Relaxed structures: Sr2In2O5

A uniaxial stress strained Sr2In2O5 along [001]. Positive strain is tensile. The atoms and the rest of the lattice relaxed, so that the only stress is the imposed one.

Sr2In2O5 (Ima2), relaxed in PBE (GPAW):
{"group": "Ima2", "cell": {"a": 15.963, "b": 6.134, "c": 5.91}, "sites": [["In", "4a", 0, 0, 0.9982], ["In", "4b", 0.25, 0.5638, 0.4588], ["O", "4b", 0.25, 0.6179, 0.1017], ["O", "8c", 0.017, 0.7438, 0.2445], ["O", "8c", 0.1391, 0.0809, 0.0461], ["Sr", "8c", 0.1076, 0.0257, 0.4831]]}

Sr2In2O5 (Ima2), -1% uniaxial strain along [001], relaxed in PBE (GPAW):
{"group": "Ima2", "cell": {"a": 16.019, "b": 6.147, "c": 5.851}, "sites": [["In", "4a", 0, 0, 0.9986], ["In", "4b", 0.25, 0.5637, 0.4599], ["O", "4b", 0.25, 0.6172, 0.0993], ["O", "8c", 0.0169, 0.7439, 0.2446], ["O", "8c", 0.1391, 0.0804, 0.0445], ["Sr", "8c", 0.1076, 0.0261, 0.485]]}

Sr2In2O5 (Ima2), -2% uniaxial strain along [001], relaxed in PBE (GPAW):
{"group": "Ima2", "cell": {"a": 16.077, "b": 6.16, "c": 5.791}, "sites": [["In", "4a", 0, 0, 0.9992], ["In", "4b", 0.25, 0.5636, 0.461], ["O", "4b", 0.25, 0.6166, 0.0967], ["O", "8c", 0.0168, 0.7441, 0.245], ["O", "8c", 0.139, 0.0798, 0.0426], ["Sr", "8c", 0.1076, 0.0265, 0.487]]}

Sr2In2O5 (Ima2), -3% uniaxial strain along [001], relaxed in PBE (GPAW):
{"group": "Ima2", "cell": {"a": 16.136, "b": 6.174, "c": 5.732}, "sites": [["In", "4a", 0, 0, 0], ["In", "4b", 0.25, 0.5636, 0.4622], ["O", "4b", 0.25, 0.6159, 0.0939], ["O", "8c", 0.0167, 0.7443, 0.2455], ["O", "8c", 0.139, 0.0793, 0.0403], ["Sr", "8c", 0.1077, 0.0269, 0.4891]]}

Sr2In2O5 (Ima2), -3% uniaxial strain along [001], other dimensions held, relaxed in PBE (GPAW):
{"group": "Ima2", "cell": {"a": 15.963, "b": 6.134, "c": 5.732}, "sites": [["In", "4a", 0, 0, 0.9995], ["In", "4b", 0.25, 0.563, 0.4613], ["O", "4b", 0.25, 0.6158, 0.0944], ["O", "8c", 0.0178, 0.7438, 0.2448], ["O", "8c", 0.1389, 0.0813, 0.0427], ["Sr", "8c", 0.1077, 0.0259, 0.488]]}
